Relaxed structures: AcBr2I

Films of AcBr2I were cut with (001), (010), (100) or (110) faces. Each has the bulk's composition, and bare surfaces. Indices refer to the conventional cell of the ordered crystal (Cmcm). The in-plane lattice was held at the bulk's, and all atoms relaxed.

The (001) surface of AcBr2I (Cmcm), 9.5 Å film, relaxed in HSE06:
8
Lattice="4.7034 0 0 -2.3517 6.2843 0 0 0 21.3554" pbc="T T F"
Br 0 2.162 6.485
I 0 5.51 8.119
Ac 2.352 2.976 8.337
Br 0 1.863 10.157
Br 2.352 4.422 11.198
Ac 0 3.309 13.018
I 2.352 0.775 13.236
Br 2.352 4.122 14.87

The (001) surface of AcBr2I (Cmcm), 9.5 Å film, relaxed in PBEsol:
8
Lattice="4.7173 0 0 -2.3586 5.9932 0 0 0 21.3554" pbc="T T F"
Br 0 2.038 6.548
I 0 5.305 8.189
Ac 2.359 2.784 8.384
Br 0 1.745 10.186
Br 2.359 4.249 11.169
Ac 0 3.209 12.972
I 2.359 0.688 13.167
Br 2.359 3.955 14.807

The (001) surface of AcBr2I (Cmcm), 9.5 Å film, relaxed in r2SCAN:
8
Lattice="4.7714 0 0 -2.3857 6.1531 0 0 0 21.3554" pbc="T T F"
Br 0 2.11 6.475
I 0 5.438 8.142
Ac 2.386 2.862 8.337
Br 0 1.811 10.17
Br 2.386 4.342 11.186
Ac 0 3.291 13.018
I 2.386 0.715 13.213
Br 2.386 4.043 14.881

The (010) surface of AcBr2I (Cmcm), 12.2 Å film, relaxed in HSE06:
16
Lattice="9.5244 0 0 0 4.7034 0 0 0 23.7474" pbc="T T F"
I 2.381 2.352 6.199
Br 5.422 0 7.329
Br 8.865 0 7.329
Ac 2.381 0 8.524
Ac 7.143 2.352 8.698
Br 0.618 2.352 9.838
Br 4.144 2.352 9.838
I 7.143 0 11.049
I 2.381 0 12.698
Br 5.381 2.352 13.909
Br 8.906 2.352 13.909
Ac 2.381 2.352 15.05
Ac 7.143 0 15.224
Br 0.66 0 16.418
Br 4.102 0 16.418
I 7.143 2.352 17.548

The (010) surface of AcBr2I (Cmcm), 12.2 Å film, relaxed in PBEsol:
16
Lattice="9.3095 0 0 0 4.7173 0 0 0 23.7474" pbc="T T F"
I 2.327 2.359 6.527
Br 5.285 0 7.555
Br 8.68 0 7.555
Ac 2.327 0 8.828
Ac 6.982 2.359 8.855
Br 0.563 2.359 10.05
Br 4.092 2.359 10.05
I 6.982 0 11.209
I 2.327 0 12.538
Br 5.218 2.359 13.698
Br 8.746 2.359 13.698
Ac 6.982 0 14.919
Ac 2.327 2.359 14.892
Br 0.63 0 16.193
Br 4.025 0 16.193
I 6.982 2.359 17.221

The (010) surface of AcBr2I (Cmcm), 12.2 Å film, relaxed in r2SCAN:
16
Lattice="9.5062 0 0 0 4.7714 0 0 0 23.7474" pbc="T T F"
I 2.377 2.386 6.36
Br 5.405 0 7.447
Br 8.854 0 7.447
Ac 2.377 0 8.688
Ac 7.13 2.386 8.787
Br 0.59 2.386 9.955
Br 4.163 2.386 9.955
I 7.13 0 11.16
I 2.377 0 12.587
Br 5.343 2.386 13.792
Br 8.916 2.386 13.792
Ac 2.377 2.386 14.96
Ac 7.13 0 15.059
Br 0.652 0 16.3
Br 4.101 0 16.3
I 7.13 2.386 17.388

The (100) surface of AcBr2I (Cmcm), 9.6 Å film, relaxed in HSE06:
32
Lattice="12.5686 0 0 0 9.5244 0 0 0 20.207" pbc="T T F"
I 0.407 2.381 6.343
I 12.161 7.143 6.343
Br 3.87 0.408 6.366
Br 3.87 4.355 6.366
Br 8.698 5.17 6.366
Br 8.698 9.117 6.366
Ac 9.781 2.381 7.021
Ac 2.788 7.143 7.021
Ac 2.935 2.381 8.636
Ac 9.633 7.143 8.636
I 7.129 2.381 8.876
I 5.44 7.143 8.876
Br 10.79 0.612 9.266
Br 10.79 4.15 9.266
Br 1.778 5.375 9.266
Br 1.778 8.912 9.266
Br 4.506 0.612 10.941
Br 4.506 4.15 10.941
Br 8.062 5.375 10.941
Br 8.062 8.912 10.941
I 0.844 2.381 11.331
I 11.724 7.143 11.331
Ac 9.22 2.381 11.571
Ac 3.349 7.143 11.571
Ac 3.497 2.381 13.186
Ac 9.072 7.143 13.186
Br 10.155 0.408 13.841
Br 10.155 4.355 13.841
Br 2.414 5.17 13.841
Br 2.414 9.117 13.841
I 6.692 2.381 13.864
I 5.877 7.143 13.864

The (100) surface of AcBr2I (Cmcm), 9.6 Å film, relaxed in PBEsol:
32
Lattice="11.9865 0 0 0 9.3095 0 0 0 20.207" pbc="T T F"
Br 3.887 0.402 6.339
Br 3.887 4.253 6.339
Br 8.099 5.057 6.339
Br 8.099 8.907 6.339
I 0.457 2.327 6.392
I 11.53 6.982 6.392
Ac 9.251 2.327 6.956
Ac 2.735 6.982 6.956
Ac 3.019 2.327 8.637
Ac 8.967 6.982 8.637
I 6.669 2.327 8.92
I 5.318 6.982 8.92
Br 10.272 0.55 9.151
Br 10.272 4.105 9.151
Br 1.715 5.205 9.151
Br 1.715 8.76 9.151
Br 4.279 0.55 11.056
Br 4.279 4.105 11.056
Br 7.708 5.205 11.056
Br 7.708 8.76 11.056
I 0.675 2.327 11.287
I 11.311 6.982 11.287
Ac 9.012 2.327 11.57
Ac 2.974 6.982 11.57
Ac 3.258 2.327 13.251
Ac 8.729 6.982 13.251
I 6.45 2.327 13.816
I 5.537 6.982 13.816
Br 9.88 0.402 13.868
Br 9.88 4.253 13.868
Br 2.106 5.057 13.868
Br 2.106 8.907 13.868

The (100) surface of AcBr2I (Cmcm), 9.6 Å film, relaxed in r2SCAN:
32
Lattice="12.3062 0 0 0 9.5062 0 0 0 20.207" pbc="T T F"
Br 3.924 0.408 6.303
I 0.429 2.377 6.324
Br 3.924 4.345 6.303
Br 8.382 5.161 6.303
I 11.877 7.13 6.324
Br 8.382 9.098 6.303
Ac 9.508 2.377 6.946
Ac 2.798 7.13 6.946
Ac 3.025 2.377 8.602
Ac 9.281 7.13 8.602
I 6.872 2.377 8.883
I 5.435 7.13 8.883
Br 10.541 0.577 9.165
Br 10.541 4.176 9.165
Br 1.765 5.33 9.165
Br 1.765 8.929 9.165
Br 4.388 0.577 11.042
Br 4.388 4.176 11.042
Br 7.918 5.33 11.042
Br 7.918 8.929 11.042
I 0.718 2.377 11.325
I 11.588 7.13 11.325
Ac 9.178 2.377 11.605
Ac 3.128 7.13 11.605
Ac 3.355 2.377 13.261
Ac 8.951 7.13 13.261
Br 10.077 0.408 13.904
I 6.582 2.377 13.883
Br 10.077 4.345 13.904
Br 2.229 5.161 13.904
I 5.724 7.13 13.883
Br 2.229 9.098 13.904

The (110) surface of AcBr2I (Cmcm), 8.9 Å film, relaxed in HSE06:
16
Lattice="9.5244 0 0 0 6.7083 0 0 0 20.6286" pbc="T T F"
Br 5.099 4.469 6.277
Br 9.187 4.469 6.277
Ac 2.381 3.741 7.441
I 7.143 1.253 7.7
I 2.381 0.372 7.976
Ac 7.143 4.79 8.636
Br 0.514 3.641 9.796
Br 4.248 3.641 9.796
Br 5.276 6.683 10.833
Br 9.011 6.683 10.833
Ac 2.381 5.535 11.993
I 7.143 3.244 12.653
I 2.381 2.363 12.928
Ac 7.143 6.584 13.187
Br 0.337 5.855 14.351
Br 4.425 5.855 14.351

The (110) surface of AcBr2I (Cmcm), 8.9 Å film, relaxed in PBEsol:
16
Lattice="9.3095 0 0 0 6.4407 0 0 0 20.6286" pbc="T T F"
Br 4.977 4.408 6.365
Br 8.988 4.408 6.365
Ac 2.327 3.544 7.469
I 6.982 1.3 7.749
I 2.327 0.287 8.322
Ac 6.982 4.553 8.788
Br 0.52 3.435 9.836
Br 4.135 3.435 9.836
Br 5.174 0.037 10.793
Br 8.79 0.037 10.793
Ac 2.327 5.359 11.841
I 6.982 3.185 12.306
I 2.327 2.172 12.879
Ac 6.982 6.369 13.16
Br 0.322 5.505 14.264
Br 4.333 5.505 14.264

The (110) surface of AcBr2I (Cmcm), 8.9 Å film, relaxed in r2SCAN:
16
Lattice="9.5062 0 0 0 6.5993 0 0 0 20.6286" pbc="T T F"
Br 5.081 4.46 6.284
Br 9.178 4.46 6.284
Ac 2.377 3.661 7.429
I 7.13 1.29 7.702
I 2.377 0.332 8.164
Ac 7.13 4.662 8.697
Br 0.524 3.546 9.804
Br 4.229 3.546 9.804
Br 5.277 0.011 10.824
Br 8.982 0.011 10.824
Ac 2.377 5.494 11.932
I 7.13 3.225 12.465
I 2.377 2.267 12.927
Ac 7.13 6.496 13.199
Br 0.328 5.697 14.345
Br 4.425 5.697 14.345
